Relaxed structures: InGa3Se4Te2

In InGa3Se4Te2, every In atom was replaced by Al or Sb. Each began in the structure of InGa3Se4Te2, and the atoms and the lattice relaxed within its symmetry.

InGa3Se4Te2 (Cm), relaxed in PBEsol (GPAW):
{"group": "Cm", "cell": {"a": 13.092, "b": 4.023, "c": 11.603, "beta": 114.57}, "sites": [["Ga", "2a", 0.1558, 0, 0.0726], ["Ga", "2a", 0.1561, 0, 0.5901], ["Ga", "2a", 0.3401, 0.5, 0.9301], ["In", "2a", 0.3367, 0.5, 0.4288], ["Se", "2a", 0.0008, 0, 0.1276], ["Se", "2a", 0.0018, 0, 0.6447], ["Se", "2a", 0.1479, 0.5, 0.456], ["Se", "2a", 0.1569, 0.5, 0.9421], ["Te", "2a", 0.3516, 0, 0.2699], ["Te", "2a", 0.3522, 0, 0.7881]]}

AlGa3Se4Te2 (Cm), relaxed in PBEsol (GPAW):
{"group": "Cm", "cell": {"a": 12.96, "b": 3.981, "c": 11.466, "beta": 114.6}, "sites": [["Al", "2a", 0.1609, 0, 0.5682], ["Ga", "2a", 0.1608, 0, 0.0692], ["Ga", "2a", 0.3435, 0.5, 0.4197], ["Ga", "2a", 0.3442, 0.5, 0.921], ["Se", "2a", 0.0016, 0, 0.8678], ["Se", "2a", 0.0028, 0, 0.3694], ["Se", "2a", 0.3421, 0, 0.5524], ["Se", "2a", 0.3442, 0, 0.054], ["Te", "2a", 0.1491, 0.5, 0.2143], ["Te", "2a", 0.1508, 0.5, 0.7142]]}

SbGa3Se4Te2 (Cm), relaxed in PBEsol (GPAW):
{"group": "Cm", "cell": {"a": 13.24, "b": 3.961, "c": 12.522, "beta": 120.49}, "sites": [["Ga", "2a", 0.1519, 0, 0.0516], ["Ga", "2a", 0.3271, 0.5, 0.9274], ["Ga", "2a", 0.3614, 0.5, 0.3987], ["Sb", "2a", 0.1977, 0, 0.6275], ["Se", "2a", 0.0422, 0, 0.399], ["Se", "2a", 0.3416, 0, 0.0588], ["Se", "2a", 0.3457, 0, 0.5038], ["Se", "2a", 0.4677, 0.5, 0.8596], ["Te", "2a", 0.1102, 0.5, 0.7335], ["Te", "2a", 0.1545, 0.5, 0.1901]]}
